Relaxed structures: LiVN2

In LiVN2, every V atom was replaced by As or Ta. Each began in the structure of LiVN2, and the atoms and the lattice relaxed within its symmetry.

LiVN2 (I-42d), relaxed in revTPSS (VASP):
{"group": "I-42d", "cell": {"a": 4.609, "c": 8.402}, "sites": [["Li", "4a", 0, 0, 0], ["N", "8d", 0.2006, 0.75, 0.625], ["V", "4b", 0, 0, 0.5]]}

LiVN2 (I-42d), relaxed in vdW-DF-cx (SIESTA):
{"group": "I-42d", "cell": {"a": 4.668, "c": 8.362}, "sites": [["Li", "4a", 0, 0, 0], ["N", "8d", 0.1928, 0.75, 0.625], ["V", "4b", 0, 0, 0.5]]}

LiAsN2 (I-42d), relaxed in PBEsol (our DFT code):
{"group": "I-42d", "cell": {"a": 4.712, "c": 7.832}, "sites": [["As", "4b", 0, 0, 0.5], ["Li", "4a", 0, 0, 0], ["N", "8d", 0.2011, 0.75, 0.625]]}

LiAsN2 (I-42d), relaxed in revTPSS (VASP):
{"group": "I-42d", "cell": {"a": 4.73, "c": 7.821}, "sites": [["As", "4b", 0, 0, 0.5], ["Li", "4a", 0, 0, 0], ["N", "8d", 0.2048, 0.75, 0.625]]}

LiAsN2 (I-42d), relaxed in HSE06 (our DFT code):
{"group": "I-42d", "cell": {"a": 4.685, "c": 7.858}, "sites": [["As", "4b", 0, 0, 0.5], ["Li", "4a", 0, 0, 0], ["N", "8d", 0.1971, 0.75, 0.625]]}

LiAsN2 (I-42d), relaxed in vdW-DF-cx (SIESTA):
{"group": "I-42d", "cell": {"a": 4.81, "c": 7.799}, "sites": [["As", "4b", 0, 0, 0.5], ["Li", "4a", 0, 0, 0], ["N", "8d", 0.2071, 0.75, 0.625]]}

LiTaN2 (I-42d), relaxed in revTPSS (VASP):
{"group": "I-42d", "cell": {"a": 4.763, "c": 9.122}, "sites": [["Li", "4a", 0, 0, 0], ["N", "8d", 0.2171, 0.75, 0.625], ["Ta", "4b", 0, 0, 0.5]]}

LiTaN2 (I-42d), relaxed in HSE06 (our DFT code):
{"group": "I-42d", "cell": {"a": 4.803, "c": 9.104}, "sites": [["Li", "4a", 0, 0, 0], ["N", "8d", 0.209, 0.75, 0.625], ["Ta", "4b", 0, 0, 0.5]]}

LiTaN2 (I-42d), relaxed in vdW-DF-cx (SIESTA):
{"group": "I-42d", "cell": {"a": 4.816, "c": 9.091}, "sites": [["Li", "4a", 0, 0, 0], ["N", "8d", 0.2121, 0.75, 0.625], ["Ta", "4b", 0, 0, 0.5]]}

LiTaN2 (I-42d), held on the lattice of LiVN2, relaxed in r2SCAN (our DFT code):
{"group": "I-42d", "cell": {"a": 4.635, "c": 8.371}, "sites": [["Li", "4a", 0, 0, 0], ["N", "8d", 0.2368, 0.75, 0.625], ["Ta", "4b", 0, 0, 0.5]]}

LiTaN2 (I-42d), held on the lattice of LiVN2, relaxed in PBEsol (our DFT code):
{"group": "I-42d", "cell": {"a": 4.615, "c": 8.362}, "sites": [["Li", "4a", 0, 0, 0], ["N", "8d", 0.2392, 0.75, 0.625], ["Ta", "4b", 0, 0, 0.5]]}

LiTaN2 (I-42d), held on the lattice of LiVN2, relaxed in revTPSS (VASP):
{"group": "I-42d", "cell": {"a": 4.609, "c": 8.403}, "sites": [["Li", "4a", 0, 0, 0], ["N", "8d", 0.2418, 0.75, 0.625], ["Ta", "4b", 0, 0, 0.5]]}

LiTaN2 (I-42d), held on the lattice of LiVN2, relaxed in HSE06 (our DFT code):
{"group": "I-42d", "cell": {"a": 4.63, "c": 8.313}, "sites": [["Li", "4a", 0, 0, 0], ["N", "8d", 0.2368, 0.75, 0.625], ["Ta", "4b", 0, 0, 0.5]]}

LiTaN2 (I-42d), held on the lattice of LiVN2, relaxed in vdW-DF-cx (SIESTA):
{"group": "I-42d", "cell": {"a": 4.668, "c": 8.363}, "sites": [["Li", "4a", 0, 0, 0], ["N", "8d", 0.237, 0.75, 0.625], ["Ta", "4b", 0, 0, 0.5]]}
